Computed properties of TiCl2I (Cmcm)

TiCl2I was built from TiBr2I (Cmcm) by replacing Br by Cl.

Method
Structure relaxed by rev-vdW-DF2 in the program VASP. Also run on that structure: r2SCAN+D3(BJ) (VASP).

Computing times, on virtual CPUs of a shared Intel Xeon server
Method | k-points | One run
rev-vdW-DF2 (VASP) | 6×6×6 | not given
r2SCAN+D3(BJ) (VASP) | 6×6×6 | not given
HSE06+D3(BJ) (VASP) | 4×4×4 | not given
PBEsol+DMFT (w2dynamics) | 6×6×6 | 14 min on 8 CPUs
One run is the wall time to compute the 8-atom cell from scratch, at fixed geometry with those k-points, plus any analysis of its bands, orbitals and charges, which differs between methods. DMFT's k-points and times are for primitive cells, which can have fewer atoms, and one run covers its bands and all the iterations of its loop.

The formation energy's elemental references include the I2 molecule. The density of states is a broadened average over interpolated bands, and can be 20% or more from the value at the Fermi level itself. The spins were started parallel, and another order may lie lower. A review of the runs doubts the density of states, band gap and spin moment per atom, as the cell's symmetry or starting geometry may have kept it from a lower structure.

Structure
Orthorhombic, Cmcm (No. 63), with a = 10.909 Å, b = 7.047 Å, c = 5.847 Å
Ti 4a (0, 0, 0)
Cl 8g (0.3456, 0.370, 1/4)
I 4c (0, 0.334, 1/4)

Properties
Method | Formation energy (eV/atom) | Spin moment per atom (μB) | Volume per atom (Å³) | Density of states within 0.4 eV of E_F (states/eV per atom)
rev-vdW-DF2 | −1.570 | 0.04 | 28.10 | 1.08
r2SCAN+D3(BJ) | n/a | 0.04 | n/a | 0.63

It has no band gap in rev-vdW-DF2, and the states at the Fermi level are mainly Ti d. Dynamical mean-field theory (PBEsol+DMFT in w2dynamics; U = 4.6 eV and J = 0.57 eV on Ti d; a static U of 4 eV on Cl p and 3 eV on I p) describes the paramagnet at 600 K. Such results depend on U and J, and some true Mott insulators stay metals. The paramagnet is a Fermi liquid. It has a mass enhancement of 1.5 and no large unscreened d moment.